Relaxed structures: Ga2Al5As7

In Ga2Al5As7, one Ga atom in 4 was replaced by Mg, Si or Zn. All runs used one cell of 28 atoms, in which the atoms and the lattice relaxed.

Ga2Al5As7 (P1), relaxed in PBEsol (VASP):
28
Lattice="6.3454 2.838 -0.0006 -6.3456 8.5145 -0.0007 -1.2698 -5.6772 8.8839" pbc="T T T"
Al -1.905 3.243 0.639
Al -1.905 8.919 0.638
As 2.537 1.827 1.27
As -3.809 4.666 1.27
Al 0.633 0.405 1.903
Al 0.633 6.081 1.902
As -1.273 1.821 2.542
As -1.273 7.498 2.541
Ga 3.168 3.244 3.173
Ga -3.177 6.082 3.173
As 1.268 -1.013 3.807
As 1.268 4.664 3.806
Al -0.636 -2.432 4.444
Al -0.636 3.244 4.443
As 3.806 1.826 5.075
As -2.539 4.664 5.075
Al 1.902 0.406 5.713
Al -4.444 3.245 5.713
As -0.003 1.826 6.348
As -6.348 4.664 6.348
Al -1.906 0.406 6.982
Al -1.906 6.082 6.981
As 2.535 -1.013 7.617
As -3.81 1.825 7.617
Ga 0.635 -2.432 8.253
Ga 0.635 3.244 8.252
As -1.27 -1.017 8.882
As -1.27 4.659 8.882

Mg substituting for Ga in Ga2Al5As7 (P1), 1 in 4, relaxed in PBEsol (VASP):
28
Lattice="6.3744 2.8416 0.0002 -6.3764 8.5295 0.0261 -1.2834 -5.6648 8.9135" pbc="T T T"
As -0.053 4.745 0.059
Al -1.913 3.29 0.645
Al -1.921 8.93 0.659
As 2.575 1.772 1.344
As -3.853 4.679 1.305
Al 0.649 0.393 1.924
Al 0.601 6.113 1.95
As -1.274 1.824 2.545
As -1.303 7.527 2.585
Ga 3.208 3.222 3.182
Ga -3.21 6.103 3.21
As 1.292 4.635 3.802
As 1.255 -1.021 3.856
Al -0.669 -2.439 4.471
Al -0.639 3.248 4.46
As 3.83 1.865 5.134
As -2.558 4.662 5.102
Al 1.922 0.433 5.748
Al -4.483 3.238 5.693
As -6.37 4.623 6.315
As -0.012 1.841 6.393
Al -1.904 6.118 6.995
Al -1.945 0.448 7.055
As 2.641 -0.939 7.632
As -3.862 1.871 7.648
Mg 0.629 -2.402 8.27
Ga 0.621 3.276 8.298
As -1.29 4.693 8.934

Si substituting for Ga in Ga2Al5As7 (P1), 1 in 4, relaxed in PBEsol (VASP):
28
Lattice="6.3479 2.8386 -0.0013 -6.348 8.5162 0.0055 -1.2734 -5.6742 8.8814" pbc="T T T"
As 0.011 10.333 0.007
Al -1.898 8.924 0.629
Al -1.915 3.212 0.654
As 2.523 1.859 1.239
As -3.791 4.664 1.266
Al 0.613 0.416 1.891
Al 0.652 6.083 1.904
As -1.264 7.501 2.538
As -1.27 1.83 2.561
Ga 3.15 3.282 3.187
Ga -3.168 6.086 3.17
As 1.28 -1.006 3.781
As 1.252 4.698 3.837
Al -0.629 -2.411 4.428
Al -0.638 3.26 4.456
As 3.789 1.806 5.058
As -2.533 4.688 5.084
Al 1.874 0.403 5.694
Al -4.421 3.26 5.75
As -0.004 1.83 6.347
As -6.354 4.696 6.394
Al -1.898 0.394 6.948
Al -1.919 6.073 7.009
As 2.482 -1.044 7.621
As -3.795 1.805 7.629
Ga 0.639 3.24 8.249
Si 0.619 -2.438 8.255
As -1.254 -1.056 8.864

Zn substituting for Ga in Ga2Al5As7 (P1), 1 in 4, relaxed in PBEsol (VASP):
28
Lattice="6.3457 2.8322 -0.0037 -6.3435 8.4919 0.0211 -1.2819 -5.6487 8.8795" pbc="T T T"
As 0.019 4.637 0.011
Al -1.899 3.249 0.624
Al -1.916 8.911 0.655
As 2.535 1.837 1.256
As -3.821 4.649 1.287
Al 0.651 0.415 1.899
Al 0.611 6.06 1.903
As -1.274 1.816 2.541
As -1.283 7.486 2.559
Ga 3.172 3.217 3.156
Ga -3.187 6.072 3.187
As 1.256 -1.008 3.819
As 1.275 4.642 3.802
Al -0.639 3.239 4.446
Al -0.647 -2.435 4.458
As 3.804 1.835 5.092
As -2.545 4.655 5.089
Al 1.905 0.408 5.731
Al -4.469 3.248 5.71
As -0.012 1.826 6.363
As -6.333 4.671 6.381
Al -1.919 0.412 7.016
Al -1.905 6.11 6.981
As 2.526 -1.01 7.626
As -3.827 1.842 7.625
Zn 0.623 -2.403 8.244
Ga 0.624 3.255 8.26
As -1.281 4.67 8.891
